Relaxed structures: LuFCl2

In LuFCl2, a fraction x of the Lu atoms was replaced by Y. Every composition used one cell of 8 atoms with 2 of these sites, and the atoms and the lattice relaxed.

LuFCl2 (C2/c), relaxed in r2SCAN-L (VASP):
{"group": "C2/c", "cell": {"a": 8.721, "b": 5.669, "c": 6.673, "beta": 109.8}, "sites": [["Cl", "8f", 0.1894, 0.4751, 0.6044], ["F", "4a", 0, 0, 0], ["Lu", "4e", 0, 0.2352, 0.25]]}

YLuF2Cl4 (C2), relaxed in PBEsol (our DFT code):
{"group": "C2", "cell": {"a": 8.71, "b": 5.717, "c": 6.661, "beta": 109.4}, "sites": [["Cl", "4c", 0.1875, 0.5331, 0.8554], ["Cl", "4c", 0.1886, 0.4718, 0.3593], ["F", "4c", 0.0002, 0.9974, 0.7463], ["Lu", "2b", 0, 0.7642, 0.5], ["Y", "2a", 0, 0.2312, 0]]}

YLuF2Cl4 (C2), relaxed in r2SCAN-L (VASP):
{"group": "C2", "cell": {"a": 8.788, "b": 5.71, "c": 6.729, "beta": 109.84}, "sites": [["Cl", "4c", 0.1888, 0.5268, 0.8523], ["Cl", "4c", 0.1901, 0.4776, 0.3561], ["F", "4c", 0.0004, 0.9979, 0.747], ["Lu", "2b", 0, 0.7637, 0.5], ["Y", "2a", 0, 0.2317, 0]]}

YLuF2Cl4 (C2), relaxed in rev-vdW-DF2 (CP2K):
{"group": "C2", "cell": {"a": 8.856, "b": 5.659, "c": 6.735, "beta": 110.39}, "sites": [["Cl", "4c", 0.1895, 0.521, 0.8472], ["Cl", "4c", 0.1915, 0.4849, 0.3515], ["F", "4c", 0.0004, 0.997, 0.2534], ["Lu", "2b", 0, 0.761, 0.5], ["Y", "2a", 0, 0.2333, 0]]}

YFCl2 (C2/c), relaxed in r2SCAN (our DFT code):
{"group": "C2/c", "cell": {"a": 8.88, "b": 5.786, "c": 6.799, "beta": 109.73}, "sites": [["Cl", "8f", 0.189, 0.4737, 0.6051], ["F", "4a", 0, 0, 0], ["Y", "4e", 0, 0.231, 0.25]]}

YFCl2 (C2/c), relaxed in PBEsol (our DFT code):
{"group": "C2/c", "cell": {"a": 8.774, "b": 5.763, "c": 6.72, "beta": 109.49}, "sites": [["Cl", "8f", 0.1883, 0.4694, 0.6074], ["F", "4a", 0, 0, 0], ["Y", "4e", 0, 0.2327, 0.25]]}

YFCl2 (C2/c), relaxed in r2SCAN-L (VASP):
{"group": "C2/c", "cell": {"a": 8.846, "b": 5.748, "c": 6.782, "beta": 109.9}, "sites": [["Cl", "8f", 0.1897, 0.4756, 0.6042], ["F", "4a", 0, 0, 0], ["Y", "4e", 0, 0.2332, 0.25]]}

YFCl2 (C2/c), relaxed in rev-vdW-DF2 (CP2K):
{"group": "C2/c", "cell": {"a": 8.927, "b": 5.693, "c": 6.812, "beta": 110.65}, "sites": [["Cl", "8f", 0.1912, 0.4838, 0.5984], ["F", "4a", 0, 0, 0], ["Y", "4e", 0, 0.2348, 0.25]]}
